Relaxed structures: Lu2C3N6

In Lu2C3N6, one Lu atom in 8 was replaced by Ca, Sc or Cd. All runs used one cell of 44 atoms, in which the atoms and the lattice relaxed.

Lu2C3N6 (R-3c), relaxed in r2SCAN:
{"group": "R-3c", "cell": {"a": 6.269, "c": 29.458}, "sites": [["C", "18e", 0, 0.2965, 0.75], ["Lu", "12c", 0, 0, 0.1641], ["N", "36f", 0.0041, 0.4099, 0.4559]]}

Lu2C3N6 (R-3c), relaxed in PBEsol:
{"group": "R-3c", "cell": {"a": 6.246, "c": 29.446}, "sites": [["C", "18e", 0, 0.2938, 0.25], ["Lu", "12c", 0, 0, 0.164], ["N", "36f", 0.0046, 0.4142, 0.9559]]}

Lu2C3N6 (R-3c), relaxed in r2SCAN+rVV10:
{"group": "R-3c", "cell": {"a": 6.224, "c": 29.495}, "sites": [["C", "18e", 0, 0.298, 0.25], ["Lu", "12c", 0, 0, 0.1643], ["N", "36f", 0.0035, 0.4075, 0.956]]}

Ca substituting for Lu in Lu2C3N6 (R-3c), 1 in 8, spin-polarized, relaxed in r2SCAN:
{"group": "R3", "cell": {"a": 6.277, "c": 59.328}, "sites": [["C", "9b", 0.0004, 0.7038, 0.6254], ["C", "9b", 0.0026, 0.6971, 0.1243], ["C", "9b", 0.0373, 0.3701, 0.0415], ["C", "9b", 0.0496, 0.3664, 0.542], ["Ca", "3a", 0, 0, 0.168], ["Lu", "3a", 0, 0, 0.0818], ["Lu", "3a", 0, 0, 0.3322], ["Lu", "3a", 0, 0, 0.4175], ["Lu", "3a", 0, 0, 0.5827], ["Lu", "3a", 0, 0, 0.6681], ["Lu", "3a", 0, 0, 0.8318], ["Lu", "3a", 0, 0, 0.9185], ["N", "9b", 0.0037, 0.5933, 0.2726], ["N", "9b", 0.0043, 0.41, 0.022], ["N", "9b", 0.0045, 0.5913, 0.7714], ["N", "9b", 0.0117, 0.6105, 0.477], ["N", "9b", 0.0222, 0.401, 0.5224], ["N", "9b", 0.0768, 0.7392, 0.3116], ["N", "9b", 0.0773, 0.3373, 0.0609], ["N", "9b", 0.0825, 0.337, 0.562]]}

Ca substituting for Lu in Lu2C3N6 (R-3c), 1 in 8, spin-polarized, relaxed in PBEsol:
{"group": "R3", "cell": {"a": 6.254, "c": 59.292}, "sites": [["C", "9b", 0.0006, 0.2937, 0.6252], ["C", "9b", 0.0168, 0.2977, 0.1247], ["C", "9b", 0.034, 0.6698, 0.5423], ["C", "9b", 0.0401, 0.6675, 0.0412], ["Ca", "3a", 0, 0, 0.8319], ["Lu", "3a", 0, 0, 0.0816], ["Lu", "3a", 0, 0, 0.1682], ["Lu", "3a", 0, 0, 0.3319], ["Lu", "3a", 0, 0, 0.4174], ["Lu", "3a", 0, 0, 0.5823], ["Lu", "3a", 0, 0, 0.6679], ["Lu", "3a", 0, 0, 0.9182], ["N", "9b", 0.004, 0.4207, 0.7714], ["N", "9b", 0.0046, 0.4153, 0.2724], ["N", "9b", 0.0049, 0.5905, 0.0218], ["N", "9b", 0.0716, 0.7279, 0.8563], ["N", "9b", 0.0718, 0.356, 0.8109], ["N", "9b", 0.0811, 0.3382, 0.3114], ["N", "9b", 0.0818, 0.7443, 0.0607], ["N", "9b", 0.0849, 0.7465, 0.5619]]}

Sc substituting for Lu in Lu2C3N6 (R-3c), 1 in 8, relaxed in r2SCAN:
{"group": "R3", "cell": {"a": 6.229, "c": 58.804}, "sites": [["C", "9b", 0.0001, 0.7025, 0.3753], ["C", "9b", 0.036, 0.369, 0.2915], ["C", "9b", 0.0361, 0.3595, 0.7921], ["C", "9b", 0.0419, 0.6687, 0.541], ["Lu", "3a", 0, 0, 0.0826], ["Lu", "3a", 0, 0, 0.1677], ["Lu", "3a", 0, 0, 0.3322], ["Lu", "3a", 0, 0, 0.4184], ["Lu", "3a", 0, 0, 0.5817], ["Lu", "3a", 0, 0, 0.668], ["Lu", "3a", 0, 0, 0.9176], ["N", "9b", 0.0038, 0.5959, 0.0222], ["N", "9b", 0.004, 0.4019, 0.7724], ["N", "9b", 0.0042, 0.4077, 0.2718], ["N", "9b", 0.0074, 0.4168, 0.4784], ["N", "9b", 0.0129, 0.5969, 0.5214], ["N", "9b", 0.0747, 0.3372, 0.3113], ["N", "9b", 0.0747, 0.7373, 0.0617], ["N", "9b", 0.0772, 0.7396, 0.5608], ["Sc", "3a", 0, 0, 0.8322]]}

Sc substituting for Lu in Lu2C3N6 (R-3c), 1 in 8, relaxed in PBEsol:
{"group": "R3", "cell": {"a": 6.206, "c": 58.777}, "sites": [["C", "9b", 0.0003, 0.2949, 0.3751], ["C", "9b", 0.0021, 0.7114, 0.1256], ["C", "9b", 0.0103, 0.3047, 0.8746], ["C", "9b", 0.0387, 0.6669, 0.2914], ["Lu", "3a", 0, 0, 0.0823], ["Lu", "3a", 0, 0, 0.332], ["Lu", "3a", 0, 0, 0.4183], ["Lu", "3a", 0, 0, 0.5815], ["Lu", "3a", 0, 0, 0.6678], ["Lu", "3a", 0, 0, 0.8322], ["Lu", "3a", 0, 0, 0.9175], ["N", "9b", 0.0043, 0.4125, 0.0221], ["N", "9b", 0.0046, 0.5922, 0.2716], ["N", "9b", 0.0047, 0.5896, 0.7726], ["N", "9b", 0.0727, 0.338, 0.5609], ["N", "9b", 0.0789, 0.338, 0.0615], ["N", "9b", 0.0791, 0.7415, 0.3111], ["N", "9b", 0.087, 0.7403, 0.812], ["N", "9b", 0.0877, 0.3405, 0.855], ["Sc", "3a", 0, 0, 0.1679]]}

Sc substituting for Lu in Lu2C3N6 (R-3c), 1 in 8, relaxed in r2SCAN+rVV10:
{"group": "R3", "cell": {"a": 6.185, "c": 58.873}, "sites": [["C", "9b", 0, 0.7009, 0.3753], ["C", "9b", 0.0344, 0.3674, 0.2915], ["C", "9b", 0.0348, 0.358, 0.7921], ["C", "9b", 0.0402, 0.6684, 0.541], ["Lu", "3a", 0, 0, 0.0827], ["Lu", "3a", 0, 0, 0.1676], ["Lu", "3a", 0, 0, 0.3323], ["Lu", "3a", 0, 0, 0.4183], ["Lu", "3a", 0, 0, 0.5818], ["Lu", "3a", 0, 0, 0.6679], ["Lu", "3a", 0, 0, 0.9175], ["N", "9b", 0.0032, 0.598, 0.0222], ["N", "9b", 0.0035, 0.3994, 0.7724], ["N", "9b", 0.0036, 0.4051, 0.2718], ["N", "9b", 0.0079, 0.4152, 0.4784], ["N", "9b", 0.0124, 0.5985, 0.5213], ["N", "9b", 0.0721, 0.3366, 0.3113], ["N", "9b", 0.0723, 0.7355, 0.0617], ["N", "9b", 0.0744, 0.7374, 0.5608], ["Sc", "3a", 0, 0, 0.8323]]}

Cd substituting for Lu in Lu2C3N6 (R-3c), 1 in 8, spin-polarized, relaxed in r2SCAN:
{"group": "R3", "cell": {"a": 6.249, "c": 59.186}, "sites": [["C", "9b", 0, 0.7026, 0.6251], ["C", "9b", 0.0002, 0.2973, 0.3749], ["C", "9b", 0.007, 0.7049, 0.1249], ["C", "9b", 0.0377, 0.3643, 0.5417], ["Cd", "3a", 0, 0, 0.1683], ["Lu", "3a", 0, 0, 0.0821], ["Lu", "3a", 0, 0, 0.3321], ["Lu", "3a", 0, 0, 0.4177], ["Lu", "3a", 0, 0, 0.5824], ["Lu", "3a", 0, 0, 0.6679], ["Lu", "3a", 0, 0, 0.832], ["Lu", "3a", 0, 0, 0.918], ["N", "9b", 0.0026, 0.6032, 0.4776], ["N", "9b", 0.0035, 0.5952, 0.2722], ["N", "9b", 0.004, 0.4089, 0.022], ["N", "9b", 0.0042, 0.5872, 0.7719], ["N", "9b", 0.0131, 0.3981, 0.5219], ["N", "9b", 0.0718, 0.3367, 0.5617], ["N", "9b", 0.075, 0.337, 0.0611], ["N", "9b", 0.0754, 0.7382, 0.3114]]}

Cd substituting for Lu in Lu2C3N6 (R-3c), 1 in 8, spin-polarized, relaxed in PBEsol:
{"group": "R3", "cell": {"a": 6.226, "c": 59.164}, "sites": [["C", "9b", 0.008, 0.7087, 0.125], ["C", "9b", 0.0388, 0.667, 0.2918], ["C", "9b", 0.0389, 0.3722, 0.0415], ["C", "9b", 0.0402, 0.3678, 0.5417], ["Cd", "3a", 0, 0, 0.1686], ["Lu", "3a", 0, 0, 0.082], ["Lu", "3a", 0, 0, 0.332], ["Lu", "3a", 0, 0, 0.4177], ["Lu", "3a", 0, 0, 0.5823], ["Lu", "3a", 0, 0, 0.6679], ["Lu", "3a", 0, 0, 0.8318], ["Lu", "3a", 0, 0, 0.918], ["N", "9b", 0.0009, 0.5984, 0.4776], ["N", "9b", 0.0039, 0.5915, 0.2722], ["N", "9b", 0.0045, 0.4133, 0.022], ["N", "9b", 0.0046, 0.5823, 0.7719], ["N", "9b", 0.0136, 0.4052, 0.522], ["N", "9b", 0.0765, 0.337, 0.5617], ["N", "9b", 0.0798, 0.3375, 0.0611], ["N", "9b", 0.0802, 0.7424, 0.3114]]}
